Relaxed structures: Ba2CdZnO2S2

In Ba2CdZnO2S2, every Ba atom was replaced by Ca, Sr or Pb. Each began in the structure of Ba2CdZnO2S2, and the atoms and the lattice relaxed within its symmetry.

Ba2CdZnO2S2 (P3m1), relaxed in r2SCAN+rVV10 (our DFT code):
{"group": "P3m1", "cell": {"a": 4.118, "c": 12.183}, "sites": [["Ba", "1b", "1/3", "2/3", 0.9997], ["Ba", "1c", "2/3", "1/3", 0.4818], ["Cd", "1a", 0, 0, 0.7243], ["O", "1a", 0, 0, 0.0683], ["O", "1a", 0, 0, 0.5504], ["S", "1b", "1/3", "2/3", 0.2837], ["S", "1c", "2/3", "1/3", 0.8037], ["Zn", "1a", 0, 0, 0.2223]]}

Ba2CdZnO2S2 (P3m1), relaxed in rVV10 (our DFT code):
{"group": "P3m1", "cell": {"a": 4.166, "c": 12.331}, "sites": [["Ba", "1b", "1/3", "2/3", 0.999], ["Ba", "1c", "2/3", "1/3", 0.4809], ["Cd", "1a", 0, 0, 0.7241], ["O", "1a", 0, 0, 0.0672], ["O", "1a", 0, 0, 0.5495], ["S", "1b", "1/3", "2/3", 0.2855], ["S", "1c", "2/3", "1/3", 0.8059], ["Zn", "1a", 0, 0, 0.222]]}

Ba2CdZnO2S2 (P3m1), relaxed in LDA+U (VASP):
{"group": "P3m1", "cell": {"a": 4.042, "c": 11.948}, "sites": [["Ba", "1b", "1/3", "2/3", 0.0009], ["Ba", "1c", "2/3", "1/3", 0.4796], ["Cd", "1a", 0, 0, 0.7251], ["O", "1a", 0, 0, 0.0714], ["O", "1a", 0, 0, 0.5487], ["S", "1b", "1/3", "2/3", 0.2812], ["S", "1c", "2/3", "1/3", 0.8057], ["Zn", "1a", 0, 0, 0.2215]]}

Ba2CdZnO2S2 (P3m1), relaxed in LDA (SIESTA):
{"group": "P3m1", "cell": {"a": 4.083, "c": 11.952}, "sites": [["Ba", "1b", "1/3", "2/3", 0.9995], ["Ba", "1c", "2/3", "1/3", 0.4815], ["Cd", "1a", 0, 0, 0.7245], ["O", "1a", 0, 0, 0.0665], ["O", "1a", 0, 0, 0.5485], ["S", "1b", "1/3", "2/3", 0.2856], ["S", "1c", "2/3", "1/3", 0.8051], ["Zn", "1a", 0, 0, 0.2229]]}

Ca2CdZnO2S2 (P3m1), relaxed in rVV10 (our DFT code):
{"group": "P3m1", "cell": {"a": 3.817, "c": 11.932}, "sites": [["Ca", "1b", "1/3", "2/3", 0.9993], ["Ca", "1c", "2/3", "1/3", 0.4762], ["Cd", "1a", 0, 0, 0.7178], ["O", "1a", 0, 0, 0.0585], ["O", "1a", 0, 0, 0.5367], ["S", "1b", "1/3", "2/3", 0.2997], ["S", "1c", "2/3", "1/3", 0.8265], ["Zn", "1a", 0, 0, 0.2193]]}

Ca2CdZnO2S2 (P3m1), relaxed in LDA+U (VASP):
{"group": "P3m1", "cell": {"a": 3.711, "c": 11.483}, "sites": [["Ca", "1b", "1/3", "2/3", 0.0028], ["Ca", "1c", "2/3", "1/3", 0.4735], ["Cd", "1a", 0, 0, 0.7183], ["O", "1a", 0, 0, 0.0628], ["O", "1a", 0, 0, 0.5345], ["S", "1b", "1/3", "2/3", 0.2947], ["S", "1c", "2/3", "1/3", 0.8281], ["Zn", "1a", 0, 0, 0.2195]]}

Ca2CdZnO2S2 (P3m1), relaxed in LDA (SIESTA):
{"group": "P3m1", "cell": {"a": 3.737, "c": 11.544}, "sites": [["Ca", "1b", "1/3", "2/3", 0.9999], ["Ca", "1c", "2/3", "1/3", 0.4763], ["Cd", "1a", 0, 0, 0.7181], ["O", "1a", 0, 0, 0.0572], ["O", "1a", 0, 0, 0.5352], ["S", "1b", "1/3", "2/3", 0.3007], ["S", "1c", "2/3", "1/3", 0.8268], ["Zn", "1a", 0, 0, 0.2199]]}

Sr2CdZnO2S2 (P3m1), relaxed in rVV10 (our DFT code):
{"group": "P3m1", "cell": {"a": 3.994, "c": 12.068}, "sites": [["Cd", "1a", 0, 0, 0.7212], ["O", "1a", 0, 0, 0.0626], ["O", "1a", 0, 0, 0.5428], ["S", "1b", "1/3", "2/3", 0.2928], ["S", "1c", "2/3", "1/3", 0.8173], ["Sr", "1b", "1/3", "2/3", 0.9991], ["Sr", "1c", "2/3", "1/3", 0.4776], ["Zn", "1a", 0, 0, 0.2208]]}

Sr2CdZnO2S2 (P3m1), relaxed in LDA+U (VASP):
{"group": "P3m1", "cell": {"a": 3.89, "c": 11.651}, "sites": [["Cd", "1a", 0, 0, 0.7223], ["O", "1a", 0, 0, 0.0671], ["O", "1a", 0, 0, 0.5416], ["S", "1b", "1/3", "2/3", 0.2877], ["S", "1c", "2/3", "1/3", 0.8177], ["Sr", "1b", "1/3", "2/3", 0.0016], ["Sr", "1c", "2/3", "1/3", 0.4753], ["Zn", "1a", 0, 0, 0.2208]]}

Sr2CdZnO2S2 (P3m1), relaxed in LDA (SIESTA):
{"group": "P3m1", "cell": {"a": 3.912, "c": 11.701}, "sites": [["Cd", "1a", 0, 0, 0.7216], ["O", "1a", 0, 0, 0.0618], ["O", "1a", 0, 0, 0.5418], ["S", "1b", "1/3", "2/3", 0.2932], ["S", "1c", "2/3", "1/3", 0.8169], ["Sr", "1b", "1/3", "2/3", 0.9994], ["Sr", "1c", "2/3", "1/3", 0.4779], ["Zn", "1a", 0, 0, 0.2215]]}

Pb2CdZnO2S2 (P3m1), relaxed in rVV10 (our DFT code):
{"group": "P3m1", "cell": {"a": 3.926, "c": 12.708}, "sites": [["Cd", "1a", 0, 0, 0.7216], ["O", "1a", 0, 0, 0.0683], ["O", "1a", 0, 0, 0.5486], ["Pb", "1b", "1/3", "2/3", 0.9959], ["Pb", "1c", "2/3", "1/3", 0.4762], ["S", "1b", "1/3", "2/3", 0.2882], ["S", "1c", "2/3", "1/3", 0.813], ["Zn", "1a", 0, 0, 0.2223]]}

Pb2CdZnO2S2 (P3m1), relaxed in LDA+U (VASP):
{"group": "P3m1", "cell": {"a": 3.8, "c": 12.268}, "sites": [["Cd", "1a", 0, 0, 0.7221], ["O", "1a", 0, 0, 0.0724], ["O", "1a", 0, 0, 0.5476], ["Pb", "1b", "1/3", "2/3", 0.997], ["Pb", "1c", "2/3", "1/3", 0.4723], ["S", "1b", "1/3", "2/3", 0.2848], ["S", "1c", "2/3", "1/3", 0.8164], ["Zn", "1a", 0, 0, 0.2216]]}

Pb2CdZnO2S2 (P3m1), relaxed in LDA (SIESTA):
{"group": "P3m1", "cell": {"a": 3.841, "c": 12.352}, "sites": [["Cd", "1a", 0, 0, 0.7218], ["O", "1a", 0, 0, 0.0677], ["O", "1a", 0, 0, 0.5485], ["Pb", "1b", "1/3", "2/3", 0.9941], ["Pb", "1c", "2/3", "1/3", 0.4744], ["S", "1b", "1/3", "2/3", 0.2906], ["S", "1c", "2/3", "1/3", 0.8148], ["Zn", "1a", 0, 0, 0.2222]]}

Sr2CdZnO2S2 (P3m1), held on the lattice of Ba2CdZnO2S2, relaxed in r2SCAN+rVV10 (our DFT code):
{"group": "P3m1", "cell": {"a": 4.118, "c": 12.183}, "sites": [["Cd", "1a", 0, 0, 0.722], ["O", "1a", 0, 0, 0.0632], ["O", "1a", 0, 0, 0.5449], ["S", "1b", "1/3", "2/3", 0.2867], ["S", "1c", "2/3", "1/3", 0.8099], ["Sr", "1b", "1/3", "2/3", 0.0047], ["Sr", "1c", "2/3", "1/3", 0.4839], ["Zn", "1a", 0, 0, 0.2187]]}

Sr2CdZnO2S2 (P3m1), held on the lattice of Ba2CdZnO2S2, relaxed in rVV10 (our DFT code):
{"group": "P3m1", "cell": {"a": 4.166, "c": 12.331}, "sites": [["Cd", "1a", 0, 0, 0.7219], ["O", "1a", 0, 0, 0.0619], ["O", "1a", 0, 0, 0.5438], ["S", "1b", "1/3", "2/3", 0.2886], ["S", "1c", "2/3", "1/3", 0.8119], ["Sr", "1b", "1/3", "2/3", 0.004], ["Sr", "1c", "2/3", "1/3", 0.4834], ["Zn", "1a", 0, 0, 0.2184]]}

Sr2CdZnO2S2 (P3m1), held on the lattice of Ba2CdZnO2S2, relaxed in LDA+U (VASP):
{"group": "P3m1", "cell": {"a": 4.042, "c": 11.948}, "sites": [["Cd", "1a", 0, 0, 0.7228], ["O", "1a", 0, 0, 0.0666], ["O", "1a", 0, 0, 0.5431], ["S", "1b", "1/3", "2/3", 0.2838], ["S", "1c", "2/3", "1/3", 0.8117], ["Sr", "1b", "1/3", "2/3", 0.0064], ["Sr", "1c", "2/3", "1/3", 0.4817], ["Zn", "1a", 0, 0, 0.218]]}

Sr2CdZnO2S2 (P3m1), held on the lattice of Ba2CdZnO2S2, relaxed in LDA (SIESTA):
{"group": "P3m1", "cell": {"a": 4.083, "c": 11.952}, "sites": [["Cd", "1a", 0, 0, 0.7219], ["O", "1a", 0, 0, 0.0614], ["O", "1a", 0, 0, 0.5427], ["S", "1b", "1/3", "2/3", 0.2885], ["S", "1c", "2/3", "1/3", 0.8102], ["Sr", "1b", "1/3", "2/3", 0.0052], ["Sr", "1c", "2/3", "1/3", 0.4845], ["Zn", "1a", 0, 0, 0.2196]]}
